Relaxed structures: VMn2Al

Films of VMn2Al with (110) faces were cut to different thicknesses. Each has the bulk's composition, and bare surfaces. The in-plane lattice was held at the bulk's, and all atoms relaxed.

The (110) surface of VMn2Al (Fm-3m), 4.1 Å film, spin-polarized, relaxed in PBEsol (VASP) (doubtful):
8
Lattice="4.0599 0 0 0 5.7416 0 0 0 15.0293" pbc="T T F"
Al 2.03 2.871 6.16
V 2.03 0 6.538
Mn 0 1.478 6.664
Mn 0 4.263 6.664
Mn 2.03 1.392 8.365
Mn 2.03 4.349 8.365
V 0 2.871 8.491
Al 0 0 8.869

The (110) surface of VMn2Al (Fm-3m), 6.1 Å film, spin-polarized, relaxed in PBEsol (VASP) (doubtful):
12
Lattice="4.0599 0 0 0 5.7416 0 0 0 17.0585" pbc="T T F"
Al 2.03 2.871 6.313
Mn 0 1.422 6.526
Mn 0 4.32 6.526
V 2.03 0 6.595
Al 0 0 8.529
Mn 2.03 1.455 8.529
V 0 2.871 8.529
Mn 2.03 4.286 8.529
V 2.03 0 10.464
Mn 0 1.422 10.532
Mn 0 4.32 10.532
Al 2.03 2.871 10.746

The (110) surface of VMn2Al (Fm-3m), 8.1 Å film, spin-polarized, relaxed in PBEsol (VASP) (doubtful):
16
Lattice="4.0599 0 0 0 5.7416 0 0 0 19.0878" pbc="T T F"
Al 2.03 2.871 6.322
Mn 0 1.403 6.541
Mn 0 4.339 6.541
V 2.03 0 6.626
Mn 2.03 1.44 8.484
V 0 2.871 8.513
Mn 2.03 4.301 8.484
Al 0 0 8.597
Al 2.03 2.871 10.49
V 2.03 0 10.575
Mn 0 1.43 10.604
Mn 0 4.311 10.604
Mn 2.03 1.468 12.547
V 0 2.871 12.461
Mn 2.03 4.274 12.547
Al 0 0 12.766
